Relaxed structures: Mn3FePdNi3

In Mn3FePdNi3, every Mn atom was replaced by Ti, Co or Pt. Each began in the structure of Mn3FePdNi3, and the atoms and the lattice relaxed within its symmetry.

Mn3FePdNi3 (P4mm), spin-polarized, relaxed in r2SCAN:
{"group": "P4mm", "cell": {"a": 2.827, "c": 12.785}, "sites": [["Fe", "1a", 0, 0, 0.484], ["Mn", "1a", 0, 0, 0.0064], ["Mn", "1a", 0, 0, 0.2447], ["Mn", "1a", 0, 0, 0.7654], ["Ni", "1b", 0.5, 0.5, 0.126], ["Ni", "1b", 0.5, 0.5, 0.3633], ["Ni", "1b", 0.5, 0.5, 0.8883], ["Pd", "1b", 0.5, 0.5, 0.622]]}

Ti3FePdNi3 (P4mm), spin-polarized, relaxed in r2SCAN (doubtful):
{"group": "P4mm", "cell": {"a": 2.742, "c": 14.194}, "sites": [["Fe", "1a", 0, 0, 0.4874], ["Ni", "1b", 0.5, 0.5, 0.1266], ["Ni", "1b", 0.5, 0.5, 0.3762], ["Ni", "1b", 0.5, 0.5, 0.8803], ["Pd", "1b", 0.5, 0.5, 0.6173], ["Ti", "1a", 0, 0, 0.0038], ["Ti", "1a", 0, 0, 0.2512], ["Ti", "1a", 0, 0, 0.7572]]}

Co3FePdNi3 (P4mm), spin-polarized, relaxed in PBEsol:
{"group": "P4mm", "cell": {"a": 2.499, "c": 14.24}, "sites": [["Co", "1a", 0, 0, 0.0041], ["Co", "1a", 0, 0, 0.2448], ["Co", "1a", 0, 0, 0.7635], ["Fe", "1a", 0, 0, 0.4878], ["Ni", "1b", 0.5, 0.5, 0.1244], ["Ni", "1b", 0.5, 0.5, 0.3651], ["Ni", "1b", 0.5, 0.5, 0.8836], ["Pd", "1b", 0.5, 0.5, 0.6268]]}

Pt3FePdNi3 (P4mm), spin-polarized, relaxed in r2SCAN:
{"group": "P4mm", "cell": {"a": 2.716, "c": 14.349}, "sites": [["Fe", "1a", 0, 0, 0.486], ["Ni", "1b", 0.5, 0.5, 0.1289], ["Ni", "1b", 0.5, 0.5, 0.3797], ["Ni", "1b", 0.5, 0.5, 0.8798], ["Pd", "1b", 0.5, 0.5, 0.6115], ["Pt", "1a", 0, 0, 0.0045], ["Pt", "1a", 0, 0, 0.2516], ["Pt", "1a", 0, 0, 0.7579]]}

Ti3FePdNi3 (P4mm), held on the lattice of Mn3FePdNi3, spin-polarized, relaxed in PBEsol:
{"group": "P4mm", "cell": {"a": 2.741, "c": 12.985}, "sites": [["Fe", "1a", 0, 0, 0.4837], ["Ni", "1b", 0.5, 0.5, 0.1279], ["Ni", "1b", 0.5, 0.5, 0.3744], ["Ni", "1b", 0.5, 0.5, 0.8832], ["Pd", "1b", 0.5, 0.5, 0.6145], ["Ti", "1a", 0, 0, 0.0054], ["Ti", "1a", 0, 0, 0.2529], ["Ti", "1a", 0, 0, 0.758]]}

Ti3FePdNi3 (P4mm), held on the lattice of Mn3FePdNi3, spin-polarized, relaxed in r2SCAN (doubtful):
{"group": "P4mm", "cell": {"a": 2.827, "c": 12.79}, "sites": [["Fe", "1a", 0, 0, 0.4836], ["Ni", "1b", 0.5, 0.5, 0.1181], ["Ni", "1b", 0.5, 0.5, 0.3801], ["Ni", "1b", 0.5, 0.5, 0.8912], ["Pd", "1b", 0.5, 0.5, 0.6137], ["Ti", "1a", 0, 0, 0.0047], ["Ti", "1a", 0, 0, 0.2499], ["Ti", "1a", 0, 0, 0.7589]]}
